Relaxed structures: SrRhIrGe2

In SrRhIrGe2, a fraction x of the Rh atoms was replaced by Co. Every composition used one cell of 15 atoms with 3 of these sites, and the atoms and the lattice relaxed.

SrRhIrGe2 (F222), relaxed in r2SCAN (VASP):
{"group": "F222", "cell": {"a": 5.934, "b": 5.935, "c": 10.845}, "sites": [["Ge", "8g", 0, 0, 0.3676], ["Ir", "4c", 0.25, 0.25, 0.25], ["Rh", "4d", 0.25, 0.25, 0.75], ["Sr", "4a", 0, 0, 0]]}

SrRhIrGe2 (F222), relaxed in PBEsol (GPAW):
{"group": "F222", "cell": {"a": 5.905, "b": 5.907, "c": 10.711}, "sites": [["Ge", "8g", 0, 0, 0.3701], ["Ir", "4c", 0.25, 0.25, 0.25], ["Rh", "4d", 0.25, 0.25, 0.75], ["Sr", "4a", 0, 0, 0]]}

Sr3CoRh2Ir3Ge6 (F222), relaxed in PBEsol (GPAW):
{"group": "F222", "cell": {"a": 5.867, "b": 10.704, "c": 17.599}, "sites": [["Co", "4c", 0.25, 0.25, 0.25], ["Ge", "8f", 0, 0.1312, 0], ["Ge", "16k", 0.0077, 0.1307, 0.3302], ["Ir", "4d", 0.25, 0.25, 0.75], ["Ir", "8h", 0.25, 0.25, 0.0845], ["Rh", "8h", 0.25, 0.25, 0.585], ["Sr", "4b", 0, 0, 0.5], ["Sr", "8g", 0, 0, 0.1664]]}

Sr3Co2RhIr3Ge6 (F222), relaxed in PBEsol (GPAW):
{"group": "F222", "cell": {"a": 5.822, "b": 10.719, "c": 17.462}, "sites": [["Co", "8h", 0.25, 0.25, 0.0814], ["Ge", "8f", 0, 0.1305, 0.5], ["Ge", "16k", 0.0076, 0.132, 0.1635], ["Ir", "4c", 0.25, 0.25, 0.25], ["Ir", "8h", 0.25, 0.25, 0.5819], ["Rh", "4d", 0.25, 0.25, 0.75], ["Sr", "4a", 0, 0, 0], ["Sr", "8g", 0, 0, 0.3329]]}

SrCoIrGe2 (F222), relaxed in r2SCAN (VASP):
{"group": "F222", "cell": {"a": 5.8, "b": 5.801, "c": 10.911}, "sites": [["Co", "4d", 0.25, 0.25, 0.75], ["Ge", "8g", 0, 0, 0.3649], ["Ir", "4c", 0.25, 0.25, 0.25], ["Sr", "4a", 0, 0, 0]]}

SrCoIrGe2 (F222), relaxed in PBEsol (GPAW):
{"group": "F222", "cell": {"a": 5.771, "b": 5.772, "c": 10.75}, "sites": [["Co", "4d", 0.25, 0.25, 0.75], ["Ge", "8g", 0, 0, 0.368], ["Ir", "4c", 0.25, 0.25, 0.25], ["Sr", "4a", 0, 0, 0]]}
